Relaxed structures: Ag3CuIn2

In Ag3CuIn2, every In atom was replaced by Al, Ru or Sn. Each began in the structure of Ag3CuIn2, and the atoms and the lattice relaxed within its symmetry.

Ag3CuAl2 (Amm2), held on the lattice of Ag3CuIn2, relaxed in PBEsol (VASP):
{"group": "Amm2", "cell": {"a": 4.577, "b": 3.106, "c": 14.697}, "sites": [["Ag", "2a", 0, 0, 0.1192], ["Ag", "2b", 0.5, 0, 0.5556], ["Ag", "2b", 0.5, 0, 0.8855], ["Al", "2a", 0, 0, 0.4337], ["Al", "2b", 0.5, 0, 0.2278], ["Cu", "2a", 0, 0, 0.7783]]}
